Relaxed structures: Mg4ZnSn3

Films of Mg4ZnSn3 with (110) faces were cut to different thicknesses. Each has the bulk's composition, and bare surfaces. Indices refer to the conventional cell of the ordered crystal (P4/mmm). The in-plane lattice was held at the bulk's, and all atoms relaxed.

Mg4ZnSn3 (P4/mmm), relaxed in r2SCAN:
{"group": "P4/mmm", "cell": {"a": 3.268, "c": 16.475}, "sites": [["Mg", "2g", 0, 0, 0.102], ["Mg", "2g", 0, 0, 0.3686], ["Sn", "1d", 0.5, 0.5, 0.5], ["Sn", "2h", 0.5, 0.5, 0.2362], ["Zn", "1c", 0.5, 0.5, 0]]}

Mg4ZnSn3 (P4/mmm), relaxed in PBEsol:
{"group": "P4/mmm", "cell": {"a": 3.262, "c": 16.385}, "sites": [["Mg", "2g", 0, 0, 0.1021], ["Mg", "2g", 0, 0, 0.3683], ["Sn", "1d", 0.5, 0.5, 0.5], ["Sn", "2h", 0.5, 0.5, 0.2359], ["Zn", "1c", 0.5, 0.5, 0]]}

Mg4ZnSn3 (P4/mmm), relaxed in r2SCAN+D3(BJ)-ATM:
{"group": "P4/mmm", "cell": {"a": 3.246, "c": 16.403}, "sites": [["Mg", "2g", 0, 0, 0.102], ["Mg", "2g", 0, 0, 0.3686], ["Sn", "1d", 0.5, 0.5, 0.5], ["Sn", "2h", 0.5, 0.5, 0.2362], ["Zn", "1c", 0.5, 0.5, 0]]}

The (110) surface of Mg4ZnSn3 (P4/mmm), 4.5 Å film, relaxed in r2SCAN:
16
Lattice="16.4711 0 0 0 4.6226 0 0 0 15.2689" pbc="T T F"
Sn 4.004 0 6.316
Sn 12.468 0 6.316
Mg 2.034 2.311 6.481
Mg 5.949 2.311 6.54
Mg 10.522 2.311 6.54
Mg 14.437 2.311 6.481
Sn 8.236 0 6.551
Zn 0 0 6.945
Zn 0 2.311 8.323
Mg 5.949 0 8.729
Mg 10.522 0 8.729
Sn 8.236 2.311 8.717
Mg 2.034 0 8.788
Mg 14.437 0 8.788
Sn 4.004 2.311 8.953
Sn 12.468 2.311 8.953

The (110) surface of Mg4ZnSn3 (P4/mmm), 4.5 Å film, relaxed in PBEsol:
16
Lattice="16.4004 0 0 0 4.6112 0 0 0 15.2689" pbc="T T F"
Sn 3.983 0 6.358
Sn 12.417 0 6.358
Sn 8.2 0 6.542
Mg 2 2.306 6.455
Mg 5.956 2.306 6.509
Mg 10.444 2.306 6.509
Mg 14.4 2.306 6.455
Zn 0 0 6.913
Zn 0 2.306 8.356
Sn 8.2 2.306 8.727
Mg 2 0 8.814
Mg 5.956 0 8.76
Mg 10.444 0 8.76
Mg 14.4 0 8.814
Sn 3.983 2.306 8.911
Sn 12.417 2.306 8.911

The (110) surface of Mg4ZnSn3 (P4/mmm), 4.5 Å film, relaxed in r2SCAN+D3(BJ)-ATM:
16
Lattice="16.3939 0 0 0 4.5918 0 0 0 15.2689" pbc="T T F"
Sn 3.981 0 6.323
Sn 12.413 0 6.323
Sn 8.197 0 6.549
Mg 2.012 2.296 6.476
Mg 5.928 2.296 6.535
Mg 10.466 2.296 6.535
Mg 14.382 2.296 6.476
Zn 0 0 6.942
Zn 0 2.296 8.327
Mg 5.928 0 8.734
Mg 10.466 0 8.734
Sn 8.197 2.296 8.719
Mg 2.012 0 8.793
Mg 14.382 0 8.793
Sn 3.981 2.296 8.946
Sn 12.413 2.296 8.946

The (110) surface of Mg4ZnSn3 (P4/mmm), 6.8 Å film, relaxed in r2SCAN:
24
Lattice="16.4711 0 0 0 4.6226 0 0 0 17.5378" pbc="T T F"
Sn 4.025 0 6.267
Sn 12.446 0 6.267
Sn 8.236 0 6.379
Mg 6.143 2.311 6.366
Mg 10.328 2.311 6.366
Mg 1.863 2.311 6.616
Mg 14.608 2.311 6.616
Zn 0 0 7.252
Mg 2.289 0 8.769
Mg 6.146 0 8.769
Mg 10.325 0 8.769
Mg 14.182 0 8.769
Zn 0 2.311 8.769
Sn 4.157 2.311 8.769
Sn 8.236 2.311 8.769
Sn 12.314 2.311 8.769
Zn 0 0 10.286
Mg 1.863 2.311 10.921
Mg 14.608 2.311 10.921
Sn 8.236 0 11.158
Mg 6.143 2.311 11.172
Mg 10.328 2.311 11.172
Sn 4.025 0 11.271
Sn 12.446 0 11.271

The (110) surface of Mg4ZnSn3 (P4/mmm), 6.8 Å film, relaxed in PBEsol:
24
Lattice="16.4004 0 0 0 4.6112 0 0 0 17.5378" pbc="T T F"
Sn 4.032 0 6.294
Sn 12.368 0 6.294
Mg 6.131 2.306 6.341
Mg 10.269 2.306 6.341
Sn 8.2 0 6.409
Mg 1.853 2.306 6.604
Mg 14.548 2.306 6.604
Zn 0 0 7.234
Mg 2.267 0 8.769
Mg 6.127 0 8.769
Mg 10.274 0 8.769
Mg 14.134 0 8.769
Zn 0 2.306 8.769
Sn 4.153 2.306 8.769
Sn 8.2 2.306 8.769
Sn 12.247 2.306 8.769
Zn 0 0 10.304
Mg 1.853 2.306 10.933
Mg 14.548 2.306 10.933
Sn 8.2 0 11.128
Sn 4.032 0 11.244
Sn 12.368 0 11.244
Mg 6.131 2.306 11.197
Mg 10.269 2.306 11.197

The (110) surface of Mg4ZnSn3 (P4/mmm), 6.8 Å film, relaxed in r2SCAN+D3(BJ)-ATM:
24
Lattice="16.3939 0 0 0 4.5918 0 0 0 17.5378" pbc="T T F"
Sn 3.993 0 6.273
Sn 12.401 0 6.273
Sn 8.197 0 6.381
Mg 6.109 2.296 6.369
Mg 10.285 2.296 6.369
Mg 1.846 2.296 6.614
Mg 14.548 2.296 6.614
Zn 0 0 7.243
Mg 2.266 0 8.769
Mg 6.113 0 8.769
Mg 10.28 0 8.769
Mg 14.128 0 8.769
Zn 0 2.296 8.769
Sn 4.13 2.296 8.769
Sn 8.197 2.296 8.769
Sn 12.264 2.296 8.769
Zn 0 0 10.295
Mg 1.846 2.296 10.924
Mg 14.548 2.296 10.924
Sn 8.197 0 11.156
Mg 6.109 2.296 11.169
Mg 10.285 2.296 11.169
Sn 3.993 0 11.265
Sn 12.401 0 11.265

The (110) surface of Mg4ZnSn3 (P4/mmm), 9.1 Å film, relaxed in r2SCAN:
32
Lattice="16.4711 0 0 0 4.6226 0 0 0 19.8067" pbc="T T F"
Sn 8.236 0 6.235
Mg 6.322 2.311 6.312
Mg 10.149 2.311 6.312
Sn 3.968 0 6.422
Sn 12.503 0 6.422
Mg 1.616 2.311 6.751
Mg 14.856 2.311 6.751
Zn 0 0 7.011
Sn 4.149 2.311 8.537
Sn 12.322 2.311 8.537
Mg 6.198 0 8.682
Mg 10.274 0 8.682
Sn 8.236 2.311 8.762
Mg 2.06 0 8.872
Mg 14.411 0 8.872
Zn 0 2.311 9.104
Zn 0 0 10.702
Mg 2.06 2.311 10.935
Mg 14.411 2.311 10.935
Sn 8.236 0 11.045
Mg 6.198 2.311 11.125
Mg 10.274 2.311 11.125
Sn 4.149 0 11.27
Sn 12.322 0 11.27
Zn 0 2.311 12.796
Mg 1.616 0 13.055
Mg 14.856 0 13.055
Sn 3.968 2.311 13.385
Sn 12.503 2.311 13.385
Mg 6.322 0 13.495
Mg 10.149 0 13.495
Sn 8.236 2.311 13.571

The (110) surface of Mg4ZnSn3 (P4/mmm), 9.1 Å film, relaxed in PBEsol:
32
Lattice="16.4004 0 0 0 4.6112 0 0 0 19.8067" pbc="T T F"
Sn 8.2 0 6.31
Mg 6.201 2.306 6.296
Mg 10.2 2.306 6.296
Sn 3.941 0 6.44
Sn 12.46 0 6.44
Mg 1.652 2.306 6.688
Mg 14.748 2.306 6.688
Zn 0 0 6.957
Sn 4.111 2.306 8.6
Sn 12.289 2.306 8.6
Mg 6.16 0 8.703
Mg 10.241 0 8.703
Sn 8.2 2.306 8.72
Mg 1.998 0 8.862
Mg 14.403 0 8.862
Zn 0 2.306 9.032
Zn 0 0 10.775
Mg 1.998 2.306 10.945
Mg 14.403 2.306 10.945
Sn 8.2 0 11.087
Mg 6.16 2.306 11.104
Mg 10.241 2.306 11.104
Sn 4.111 0 11.207
Sn 12.289 0 11.207
Zn 0 2.306 12.849
Mg 1.652 0 13.119
Mg 14.748 0 13.119
Sn 3.941 2.306 13.366
Sn 12.46 2.306 13.366
Mg 6.201 0 13.511
Mg 10.2 0 13.511
Sn 8.2 2.306 13.496

The (110) surface of Mg4ZnSn3 (P4/mmm), 9.1 Å film, relaxed in r2SCAN+D3(BJ)-ATM:
32
Lattice="16.3939 0 0 0 4.5918 0 0 0 19.8067" pbc="T T F"
Sn 8.197 0 6.256
Mg 6.258 2.296 6.316
Mg 10.136 2.296 6.316
Sn 3.939 0 6.426
Sn 12.455 0 6.426
Mg 1.619 2.296 6.741
Mg 14.775 2.296 6.741
Zn 0 0 7.02
Sn 4.125 2.296 8.561
Sn 12.269 2.296 8.561
Mg 6.166 0 8.692
Mg 10.228 0 8.692
Sn 8.197 2.296 8.749
Mg 2.039 0 8.875
Mg 14.355 0 8.875
Zn 0 2.296 9.086
Zn 0 0 10.72
Mg 2.039 2.296 10.932
Mg 14.355 2.296 10.932
Sn 8.197 0 11.058
Mg 6.166 2.296 11.115
Mg 10.228 2.296 11.115
Sn 4.125 0 11.245
Sn 12.269 0 11.245
Zn 0 2.296 12.787
Mg 1.619 0 13.066
Mg 14.775 0 13.066
Sn 3.939 2.296 13.381
Sn 12.455 2.296 13.381
Mg 6.258 0 13.49
Mg 10.136 0 13.49
Sn 8.197 2.296 13.55

The (110) surface of Mg4ZnSn3 (P4/mmm), 11.3 Å film, relaxed in r2SCAN:
40
Lattice="16.4711 0 0 0 4.6226 0 0 0 22.0756" pbc="T T F"
Sn 8.236 0 6.221
Sn 3.819 0 6.342
Sn 12.652 0 6.342
Mg 6.044 2.311 6.3
Mg 10.427 2.311 6.3
Mg 1.721 2.311 6.594
Mg 14.75 2.311 6.594
Zn 0 0 6.818
Mg 6.135 0 8.598
Mg 10.336 0 8.598
Sn 8.236 2.311 8.599
Sn 4.028 2.311 8.694
Sn 12.443 2.311 8.694
Mg 1.896 0 8.877
Mg 14.575 0 8.877
Zn 0 2.311 8.963
Zn 0 0 11.038
Sn 4.137 0 11.038
Sn 8.236 0 11.038
Sn 12.334 0 11.038
Mg 1.91 2.311 11.038
Mg 6.197 2.311 11.038
Mg 10.274 2.311 11.038
Mg 14.561 2.311 11.038
Zn 0 2.311 13.113
Mg 1.896 0 13.199
Mg 14.575 0 13.199
Sn 4.028 2.311 13.382
Sn 12.443 2.311 13.382
Mg 6.135 0 13.477
Mg 10.336 0 13.477
Sn 8.236 2.311 13.476
Zn 0 0 15.258
Mg 1.721 2.311 15.482
Mg 14.75 2.311 15.482
Sn 3.819 0 15.734
Sn 12.652 0 15.734
Mg 6.044 2.311 15.776
Mg 10.427 2.311 15.776
Sn 8.236 0 15.854

The (110) surface of Mg4ZnSn3 (P4/mmm), 11.3 Å film, relaxed in PBEsol:
40
Lattice="16.4004 0 0 0 4.6112 0 0 0 22.0756" pbc="T T F"
Sn 8.2 0 6.264
Mg 6.021 2.306 6.291
Mg 10.38 2.306 6.291
Sn 3.811 0 6.381
Sn 12.59 0 6.381
Mg 1.73 2.306 6.56
Mg 14.671 2.306 6.56
Zn 0 0 6.813
Mg 6.107 0 8.612
Mg 10.293 0 8.612
Sn 8.2 2.306 8.619
Sn 4.004 2.306 8.716
Sn 12.396 2.306 8.716
Mg 1.88 0 8.873
Mg 14.52 0 8.873
Zn 0 2.306 8.928
Zn 0 0 11.038
Sn 4.112 0 11.038
Sn 8.2 0 11.038
Sn 12.289 0 11.038
Mg 1.877 2.306 11.038
Mg 6.165 2.306 11.038
Mg 10.236 2.306 11.038
Mg 14.523 2.306 11.038
Zn 0 2.306 13.148
Mg 1.88 0 13.202
Mg 14.52 0 13.202
Sn 4.004 2.306 13.36
Sn 12.396 2.306 13.36
Mg 6.107 0 13.463
Mg 10.293 0 13.463
Sn 8.2 2.306 13.457
Zn 0 0 15.262
Mg 1.73 2.306 15.515
Mg 14.671 2.306 15.515
Sn 3.811 0 15.695
Sn 12.59 0 15.695
Sn 8.2 0 15.812
Mg 6.021 2.306 15.784
Mg 10.38 2.306 15.784

The (110) surface of Mg4ZnSn3 (P4/mmm), 11.3 Å film, relaxed in r2SCAN+D3(BJ)-ATM:
40
Lattice="16.3939 0 0 0 4.5918 0 0 0 22.0756" pbc="T T F"
Sn 8.197 0 6.235
Mg 6.015 2.296 6.315
Mg 10.378 2.296 6.315
Sn 3.805 0 6.356
Sn 12.589 0 6.356
Mg 1.713 2.296 6.605
Mg 14.681 2.296 6.605
Zn 0 0 6.842
Mg 6.106 0 8.614
Mg 10.288 0 8.614
Sn 8.197 2.296 8.613
Sn 4.006 2.296 8.705
Sn 12.388 2.296 8.705
Mg 1.885 0 8.888
Mg 14.509 0 8.888
Zn 0 2.296 8.965
Zn 0 0 11.038
Sn 4.108 0 11.038
Sn 8.197 0 11.038
Sn 12.286 0 11.038
Mg 1.894 2.296 11.038
Mg 6.164 2.296 11.038
Mg 10.23 2.296 11.038
Mg 14.5 2.296 11.038
Zn 0 2.296 13.11
Mg 1.885 0 13.188
Mg 14.509 0 13.188
Sn 4.006 2.296 13.37
Sn 12.388 2.296 13.37
Mg 6.106 0 13.462
Mg 10.288 0 13.462
Sn 8.197 2.296 13.463
Zn 0 0 15.234
Mg 1.713 2.296 15.471
Mg 14.681 2.296 15.471
Sn 3.805 0 15.72
Sn 12.589 0 15.72
Sn 8.197 0 15.841
Mg 6.015 2.296 15.761
Mg 10.378 2.296 15.761
